Relaxed structures: Co3S4

The amount of P in Co3S4 was varied, by putting it in place of one S atom in cells of 28 and 14 atoms. In each cell the atoms and the lattice relaxed.

Co3S4 (Fd-3m), relaxed in r2SCAN (VASP):
{"group": "Fd-3m", "origin": 2, "cell": {"a": 9.253}, "sites": [["Co", "8a", 0.125, 0.125, 0.125], ["Co", "16d", 0, 0, 0.5], ["S", "32e", 0.0073, 0.0073, 0.7427]]}

P substituting for S in Co3S4 (Fd-3m), 6.25% P, relaxed in r2SCAN (VASP):
28
Lattice="4.6239 -4.6239 0 4.6183 4.6183 0.0003 0.0003 0.0003 9.2665" pbc="T T T"
Co 4.613 -0.011 0.008
S 8.146 1.066 1.091
Co 1.16 1.16 1.148
S 5.69 3.522 1.091
S 5.844 -1.227 1.232
S 3.397 1.22 1.232
Co 3.457 3.457 1.194
Co 2.323 -2.301 2.312
S 1.226 1.226 3.376
P 3.435 3.435 3.437
Co 5.815 -1.153 3.468
S 3.516 -1.108 3.546
S 5.711 1.087 3.544
Co 3.47 1.191 3.468
Co 0.04 0.04 4.663
S 5.72 -1.095 5.702
S 3.529 1.096 5.702
Co 3.469 -1.155 5.786
Co 5.77 1.147 5.802
S 8.001 1.212 5.861
S 5.836 3.377 5.861
Co 2.302 2.302 6.951
S 3.396 -1.228 8.035
S 5.831 1.207 8.041
Co 8.075 1.142 8.111
Co 5.766 3.451 8.111
S 1.078 1.078 8.175
S 3.52 3.52 8.159

P substituting for S in Co3S4 (Fd-3m), 6.25% P, relaxed in PBEsol (VASP) (doubtful: the cells may differ in a second way, such as a distortion that only some of them made, so their differences needn't come from the stated change):
28
Lattice="4.5692 -4.5692 0 4.573 4.573 0.0122 0.0122 0.0122 9.1547" pbc="T T T"
S 8.052 1.044 1.106
Co 1.154 1.154 1.15
S 5.613 3.483 1.106
S 5.748 -1.211 1.194
S 3.358 1.179 1.194
Co 3.374 3.374 1.238
Co 2.303 -2.266 2.287
S 1.208 1.208 3.347
Co 5.793 -1.157 3.384
Co 3.412 1.224 3.384
S 3.505 -1.064 3.495
S 5.656 1.086 3.499
P 3.438 3.438 3.454
Co 0.067 0.067 4.637
S 5.68 -1.065 5.621
S 3.504 1.111 5.621
Co 3.436 -1.133 5.725
S 3.364 -3.349 5.79
S 1.221 -1.205 5.79
Co 5.739 1.17 5.755
Co 2.289 2.289 6.872
S 3.37 -1.2 7.938
S 5.771 1.201 7.961
Co 7.977 1.16 8.019
Co 5.729 3.408 8.019
S 1.075 1.075 8.081
S 3.49 3.49 8.098
Co 4.567 -0.002 9.15

P substituting for S in Co3S4 (Fd-3m), 12.5% P, relaxed in r2SCAN (VASP):
14
Lattice="0.0009 4.6247 4.6247 4.6247 0.0009 4.6247 4.6247 4.6247 0.0009" pbc="T T T"
Co 1.158 1.158 1.158
Co 3.46 3.46 1.19
P 3.436 3.436 3.436
S 5.844 5.844 3.379
Co 3.46 1.19 3.46
Co 1.19 3.46 3.46
Co 4.659 4.659 4.659
S 8.152 5.703 5.703
S 5.703 8.152 5.703
S 5.844 3.379 5.844
S 3.379 5.844 5.844
Co 6.94 6.94 6.94
S 8.139 8.139 8.139
S 5.703 5.703 8.152

P substituting for S in Co3S4 (Fd-3m), 12.5% P, relaxed in PBEsol (VASP) (doubtful: the cells may differ in a second way, such as a distortion that only some of them made, so their differences needn't come from the stated change):
14
Lattice="0.0116 4.5805 4.5805 4.5805 0.0116 4.5805 4.5805 4.5805 0.0116" pbc="T T T"
Co 1.157 1.157 1.157
Co 3.408 3.408 1.195
Co 3.408 1.195 3.408
Co 1.195 3.408 3.408
P 3.421 3.421 3.421
S 5.784 5.784 3.365
Co 4.625 4.625 4.625
S 8.078 5.659 5.659
S 5.659 8.078 5.659
S 5.784 3.365 5.784
S 3.365 5.784 5.784
Co 6.882 6.882 6.882
S 5.659 5.659 8.078
S 8.078 8.078 8.078
